Relaxed structures: C9H5N

Hydrostatic pressure was applied to C9H5N. The atoms and the lattice relaxed at each pressure.

C9H5N (P-1), relaxed in PBEsol+D3 (SIESTA):
{"group": "P-1", "cell": {"a": 3.657, "b": 8.573, "c": 10.083, "alpha": 103.24, "beta": 94.49, "gamma": 92.18}, "sites": [["C", "2i", 0.0165, 0.7614, 0.7619], ["C", "2i", 0.0971, 0.2367, 0.1229], ["C", "2i", 0.1315, 0.7562, 0.6344], ["C", "2i", 0.2361, 0.7501, 0.5177], ["C", "2i", 0.3347, 0.8812, 0.3267], ["C", "2i", 0.354, 0.7447, 0.3851], ["C", "2i", 0.3965, 0.3967, 0.8235], ["C", "2i", 0.4537, 0.8684, 0.1951], ["C", "2i", 0.4932, 0.6024, 0.3072], ["H", "2i", 0.223, 0.2481, 0.0216], ["H", "2i", 0.2248, 0.9955, 0.3826], ["H", "2i", 0.2858, 0.5075, 0.8863], ["H", "2i", 0.4417, 0.9741, 0.1468], ["H", "2i", 0.4853, 0.508, 0.6519], ["N", "2i", 0.4149, 0.267, 0.8794]]}

C9H5N (P-1), at 0.5 GPa, relaxed in r2SCAN+rVV10 (our DFT code):
{"group": "P-1", "cell": {"a": 3.669, "b": 8.65, "c": 10.103, "alpha": 104.37, "beta": 94.42, "gamma": 92.97}, "sites": [["C", "2i", 0.0342, 0.7666, 0.7587], ["C", "2i", 0.07, 0.2294, 0.1293], ["C", "2i", 0.1426, 0.7585, 0.6328], ["C", "2i", 0.2387, 0.7502, 0.5187], ["C", "2i", 0.3307, 0.8744, 0.3298], ["C", "2i", 0.3477, 0.7423, 0.3866], ["C", "2i", 0.4288, 0.4009, 0.8225], ["C", "2i", 0.4375, 0.8591, 0.1989], ["C", "2i", 0.4729, 0.6015, 0.3075], ["H", "2i", 0.1819, 0.2369, 0.0347], ["H", "2i", 0.233, 0.9853, 0.3863], ["H", "2i", 0.3331, 0.509, 0.8858], ["H", "2i", 0.427, 0.9596, 0.1527], ["H", "2i", 0.4909, 0.4967, 0.3472], ["N", "2i", 0.4446, 0.2752, 0.8769]]}

C9H5N (P-1), at 1.5 GPa, relaxed in r2SCAN+rVV10 (our DFT code):
{"group": "P-1", "cell": {"a": 3.572, "b": 8.478, "c": 10.042, "alpha": 105.65, "beta": 94.72, "gamma": 94.17}, "sites": [["C", "2i", 0.0367, 0.7743, 0.7723], ["C", "2i", 0.0675, 0.2182, 0.1144], ["C", "2i", 0.1412, 0.7619, 0.6442], ["C", "2i", 0.2333, 0.7491, 0.5281], ["C", "2i", 0.3134, 0.8731, 0.3381], ["C", "2i", 0.3367, 0.7392, 0.394], ["C", "2i", 0.4141, 0.8565, 0.2053], ["C", "2i", 0.4467, 0.4085, 0.8196], ["C", "2i", 0.4617, 0.5954, 0.3124], ["H", "2i", 0.1849, 0.2273, 0.0203], ["H", "2i", 0.2148, 0.9864, 0.3965], ["H", "2i", 0.3515, 0.519, 0.8853], ["H", "2i", 0.3984, 0.9581, 0.1592], ["H", "2i", 0.4853, 0.4894, 0.3518], ["N", "2i", 0.4685, 0.2809, 0.8731]]}

C9H5N (P-1), at 1.5 GPa, relaxed in HSE06+D3(BJ) (our DFT code):
{"group": "P-1", "cell": {"a": 3.617, "b": 8.477, "c": 10.056, "alpha": 105.45, "beta": 93.98, "gamma": 93.61}, "sites": [["C", "2i", 0.0323, 0.7723, 0.7717], ["C", "2i", 0.0734, 0.2216, 0.1159], ["C", "2i", 0.139, 0.7605, 0.6432], ["C", "2i", 0.232, 0.7486, 0.528], ["C", "2i", 0.3141, 0.8735, 0.339], ["C", "2i", 0.3376, 0.7395, 0.3939], ["C", "2i", 0.4175, 0.8581, 0.207], ["C", "2i", 0.4405, 0.4058, 0.8185], ["C", "2i", 0.4647, 0.5968, 0.3126], ["H", "2i", 0.1883, 0.2294, 0.0212], ["H", "2i", 0.2141, 0.9863, 0.3973], ["H", "2i", 0.3429, 0.5156, 0.884], ["H", "2i", 0.4015, 0.9603, 0.1618], ["H", "2i", 0.488, 0.4903, 0.351], ["N", "2i", 0.4623, 0.2781, 0.871]]}

C9H5N (P-1), at 1.5 GPa, relaxed in PBEsol+D3 (SIESTA):
{"group": "P-1", "cell": {"a": 3.501, "b": 8.341, "c": 9.903, "alpha": 103.46, "beta": 96.8, "gamma": 92.41}, "sites": [["C", "2i", 0.0231, 0.7707, 0.7755], ["C", "2i", 0.0901, 0.2235, 0.1074], ["C", "2i", 0.1289, 0.7607, 0.6451], ["C", "2i", 0.2242, 0.7498, 0.5252], ["C", "2i", 0.326, 0.8818, 0.3313], ["C", "2i", 0.3363, 0.7414, 0.3902], ["C", "2i", 0.4306, 0.4098, 0.8218], ["C", "2i", 0.4425, 0.8659, 0.1978], ["C", "2i", 0.462, 0.5924, 0.3111], ["H", "2i", 0.2245, 0.0011, 0.3882], ["H", "2i", 0.2283, 0.2436, 0.0092], ["H", "2i", 0.3308, 0.5257, 0.8863], ["H", "2i", 0.4389, 0.9739, 0.1481], ["H", "2i", 0.4769, 0.4792, 0.3531], ["N", "2i", 0.4392, 0.2761, 0.8778]]}
